Relaxed structures: MoP

In MoP, one Mo atom in 18 was replaced by Cd or Sn. All runs used one cell of 36 atoms, in which the atoms and the lattice relaxed.

MoP (P3m1), relaxed in vdW-DF3-opt1 (Quantum ESPRESSO):
{"group": "P3m1", "cell": {"a": 3.224, "c": 3.187}, "sites": [["Mo", "1a", 0, 0, 0.9999], ["P", "1b", "1/3", "2/3", 0.5001]]}

Cd substituting for Mo in MoP (P3m1), 1 in 18, relaxed in r2SCAN (our DFT code):
{"group": "R3m", "cell": {"a": 9.786, "c": 19.133}, "sites": [["Cd", "3a", 0, 0, 0], ["Mo", "3a", 0, 0, 0.1661], ["Mo", "3a", 0, 0, 0.3323], ["Mo", "3a", 0, 0, 0.4993], ["Mo", "3a", 0, 0, 0.6679], ["Mo", "3a", 0, 0, 0.8344], ["Mo", "18c", 0.003, 0.3342, 0.3333], ["Mo", "18c", 0.0042, 0.3365, 0.1665], ["P", "9b", 0.217, 0.434, 0.5787], ["P", "9b", 0.2173, 0.4347, 0.7548], ["P", "9b", 0.2189, 0.1095, 0.584], ["P", "9b", 0.2212, 0.4425, 0.917], ["P", "9b", 0.2215, 0.1108, 0.415], ["P", "9b", 0.2222, 0.4444, 0.4175]]}

Cd substituting for Mo in MoP (P3m1), 1 in 18, relaxed in PBEsol (our DFT code):
{"group": "R3m", "cell": {"a": 9.691, "c": 19.092}, "sites": [["Cd", "3a", 0, 0, 0], ["Mo", "3a", 0, 0, 0.1662], ["Mo", "3a", 0, 0, 0.3323], ["Mo", "3a", 0, 0, 0.4993], ["Mo", "3a", 0, 0, 0.6679], ["Mo", "3a", 0, 0, 0.8343], ["Mo", "18c", 0.0029, 0.3341, 0.3333], ["Mo", "18c", 0.004, 0.3363, 0.1665], ["P", "9b", 0.2173, 0.4346, 0.5792], ["P", "9b", 0.2176, 0.4352, 0.7543], ["P", "9b", 0.219, 0.1095, 0.5839], ["P", "9b", 0.2213, 0.4426, 0.9169], ["P", "9b", 0.2216, 0.1108, 0.4152], ["P", "9b", 0.2222, 0.4444, 0.4175]]}

Cd substituting for Mo in MoP (P3m1), 1 in 18, relaxed in vdW-DF3-opt1 (Quantum ESPRESSO):
{"group": "R3m", "cell": {"a": 9.745, "c": 19.179}, "sites": [["Cd", "3a", 0, 0, 0], ["Mo", "3a", 0, 0, 0.1662], ["Mo", "3a", 0, 0, 0.3323], ["Mo", "3a", 0, 0, 0.4993], ["Mo", "3a", 0, 0, 0.6679], ["Mo", "3a", 0, 0, 0.8343], ["Mo", "18c", 0.0029, 0.3341, 0.3333], ["Mo", "18c", 0.0041, 0.3364, 0.1665], ["P", "9b", 0.2172, 0.4344, 0.579], ["P", "9b", 0.2175, 0.435, 0.7545], ["P", "9b", 0.219, 0.1095, 0.5839], ["P", "9b", 0.2213, 0.4426, 0.9169], ["P", "9b", 0.2215, 0.1108, 0.4151], ["P", "9b", 0.2222, 0.4444, 0.4175]]}

Cd substituting for Mo in MoP (P3m1), 1 in 18, relaxed in HSE06 (our DFT code):
{"group": "R3m", "cell": {"a": 9.687, "c": 19.075}, "sites": [["Cd", "3a", 0, 0, 0.9997], ["Mo", "3a", 0, 0, 0.1661], ["Mo", "3a", 0, 0, 0.3323], ["Mo", "3a", 0, 0, 0.4993], ["Mo", "3a", 0, 0, 0.6681], ["Mo", "3a", 0, 0, 0.8345], ["Mo", "18c", 0.0029, 0.3343, 0.3333], ["Mo", "18c", 0.0046, 0.3366, 0.1665], ["P", "9b", 0.2168, 0.4335, 0.5785], ["P", "9b", 0.2174, 0.4348, 0.7548], ["P", "9b", 0.2186, 0.1093, 0.5841], ["P", "9b", 0.2211, 0.4423, 0.9171], ["P", "9b", 0.2215, 0.1108, 0.4148], ["P", "9b", 0.2221, 0.4443, 0.4177]]}

Sn substituting for Mo in MoP (P3m1), 1 in 18, relaxed in r2SCAN (our DFT code):
{"group": "R3m", "cell": {"a": 9.799, "c": 19.163}, "sites": [["Mo", "3a", 0, 0, 0.1672], ["Mo", "3a", 0, 0, 0.3325], ["Mo", "3a", 0, 0, 0.4995], ["Mo", "3a", 0, 0, 0.6679], ["Mo", "3a", 0, 0, 0.8333], ["Mo", "18c", 0.0005, 0.3365, 0], ["Mo", "18c", 0.0048, 0.3367, 0.1665], ["P", "9b", 0.216, 0.432, 0.5787], ["P", "9b", 0.2166, 0.4332, 0.7547], ["P", "9b", 0.2194, 0.1097, 0.584], ["P", "9b", 0.2206, 0.1103, 0.4151], ["P", "9b", 0.2217, 0.4435, 0.9168], ["P", "9b", 0.2219, 0.4438, 0.4176], ["Sn", "3a", 0, 0, 0.9999]]}

Sn substituting for Mo in MoP (P3m1), 1 in 18, relaxed in PBEsol (our DFT code):
{"group": "R3m", "cell": {"a": 9.707, "c": 19.134}, "sites": [["Mo", "3a", 0, 0, 0.1672], ["Mo", "3a", 0, 0, 0.3324], ["Mo", "3a", 0, 0, 0.4994], ["Mo", "3a", 0, 0, 0.6679], ["Mo", "3a", 0, 0, 0.8333], ["Mo", "18c", 0.0004, 0.337, 0.9999], ["Mo", "18c", 0.0048, 0.3366, 0.1666], ["P", "9b", 0.216, 0.4321, 0.579], ["P", "9b", 0.2166, 0.4331, 0.7544], ["P", "9b", 0.2193, 0.1096, 0.5839], ["P", "9b", 0.2207, 0.1103, 0.4152], ["P", "9b", 0.2217, 0.4434, 0.9167], ["P", "9b", 0.222, 0.4439, 0.4178], ["Sn", "3a", 0, 0, 0]]}

Sn substituting for Mo in MoP (P3m1), 1 in 18, relaxed in vdW-DF3-opt1 (Quantum ESPRESSO):
{"group": "R3m", "cell": {"a": 9.762, "c": 19.225}, "sites": [["Mo", "3a", 0, 0, 0.1673], ["Mo", "3a", 0, 0, 0.3324], ["Mo", "3a", 0, 0, 0.4994], ["Mo", "3a", 0, 0, 0.6679], ["Mo", "3a", 0, 0, 0.8331], ["Mo", "18c", 0.0005, 0.3372, 0.9999], ["Mo", "18c", 0.0049, 0.3368, 0.1666], ["P", "9b", 0.2161, 0.4323, 0.5789], ["P", "9b", 0.2166, 0.4332, 0.7546], ["P", "9b", 0.2193, 0.1096, 0.5839], ["P", "9b", 0.2207, 0.1104, 0.4151], ["P", "9b", 0.2216, 0.4432, 0.9168], ["P", "9b", 0.2219, 0.4439, 0.4177], ["Sn", "3a", 0, 0, 0.0001]]}

Sn substituting for Mo in MoP (P3m1), 1 in 18, relaxed in HSE06 (our DFT code):
{"group": "R3m", "cell": {"a": 9.701, "c": 19.093}, "sites": [["Mo", "3a", 0, 0, 0.1668], ["Mo", "3a", 0, 0, 0.3324], ["Mo", "3a", 0, 0, 0.4995], ["Mo", "3a", 0, 0, 0.668], ["Mo", "3a", 0, 0, 0.834], ["Mo", "18c", 0.0003, 0.3362, 0], ["Mo", "18c", 0.0052, 0.3367, 0.1665], ["P", "9b", 0.2154, 0.4308, 0.5786], ["P", "9b", 0.2166, 0.4331, 0.7547], ["P", "9b", 0.2191, 0.1096, 0.5841], ["P", "9b", 0.2205, 0.1102, 0.4149], ["P", "9b", 0.2217, 0.4433, 0.9168], ["P", "9b", 0.2219, 0.4439, 0.4179], ["Sn", "3a", 0, 0, 0.9994]]}
